Relaxed structures: SiGe

Hydrostatic pressure was applied to SiGe. The atoms and the lattice relaxed at each pressure.

SiGe (F-43m), relaxed in optB86b-vdW (VASP):
{"group": "F-43m", "cell": {"a": 5.568}, "sites": [["Ge", "4d", 0.25, 0.25, 0.75], ["Si", "4b", 0, 0, 0.5]]}

SiGe (F-43m), relaxed in LDA (CP2K):
{"group": "F-43m", "cell": {"a": 5.481}, "sites": [["Ge", "4d", 0.25, 0.25, 0.75], ["Si", "4b", 0, 0, 0.5]]}

SiGe (F-43m), at 0.5 GPa, relaxed in PBEsol (GPAW):
{"group": "F-43m", "cell": {"a": 5.546}, "sites": [["Ge", "4d", 0.25, 0.25, 0.75], ["Si", "4b", 0, 0, 0.5]]}

SiGe (F-43m), at 0.5 GPa, relaxed in optB86b-vdW (VASP):
{"group": "F-43m", "cell": {"a": 5.556}, "sites": [["Ge", "4d", 0.25, 0.25, 0.75], ["Si", "4b", 0, 0, 0.5]]}

SiGe (F-43m), at 0.5 GPa, relaxed in LDA (CP2K):
{"group": "F-43m", "cell": {"a": 5.471}, "sites": [["Ge", "4d", 0.25, 0.25, 0.75], ["Si", "4b", 0, 0, 0.5]]}

SiGe (F-43m), at 1 GPa, relaxed in PBEsol (GPAW):
{"group": "F-43m", "cell": {"a": 5.535}, "sites": [["Ge", "4d", 0.25, 0.25, 0.75], ["Si", "4b", 0, 0, 0.5]]}

SiGe (F-43m), at 1 GPa, relaxed in optB86b-vdW (VASP):
{"group": "F-43m", "cell": {"a": 5.545}, "sites": [["Ge", "4d", 0.25, 0.25, 0.75], ["Si", "4b", 0, 0, 0.5]]}

SiGe (F-43m), at 1 GPa, relaxed in LDA (CP2K):
{"group": "F-43m", "cell": {"a": 5.461}, "sites": [["Ge", "4d", 0.25, 0.25, 0.75], ["Si", "4b", 0, 0, 0.5]]}

SiGe (F-43m), at 1.5 GPa, relaxed in PBEsol (GPAW):
{"group": "F-43m", "cell": {"a": 5.525}, "sites": [["Ge", "4d", 0.25, 0.25, 0.75], ["Si", "4b", 0, 0, 0.5]]}

SiGe (F-43m), at 1.5 GPa, relaxed in optB86b-vdW (VASP):
{"group": "F-43m", "cell": {"a": 5.534}, "sites": [["Ge", "4d", 0.25, 0.25, 0.75], ["Si", "4b", 0, 0, 0.5]]}

SiGe (F-43m), at 1.5 GPa, relaxed in LDA (CP2K):
{"group": "F-43m", "cell": {"a": 5.451}, "sites": [["Ge", "4d", 0.25, 0.25, 0.75], ["Si", "4b", 0, 0, 0.5]]}

SiGe (F-43m), at 2 GPa, relaxed in PBEsol (GPAW):
{"group": "F-43m", "cell": {"a": 5.514}, "sites": [["Ge", "4d", 0.25, 0.25, 0.75], ["Si", "4b", 0, 0, 0.5]]}

SiGe (F-43m), at 2 GPa, relaxed in optB86b-vdW (VASP):
{"group": "F-43m", "cell": {"a": 5.523}, "sites": [["Ge", "4d", 0.25, 0.25, 0.75], ["Si", "4b", 0, 0, 0.5]]}

SiGe (F-43m), at 2 GPa, relaxed in LDA (CP2K):
{"group": "F-43m", "cell": {"a": 5.441}, "sites": [["Ge", "4d", 0.25, 0.25, 0.75], ["Si", "4b", 0, 0, 0.5]]}
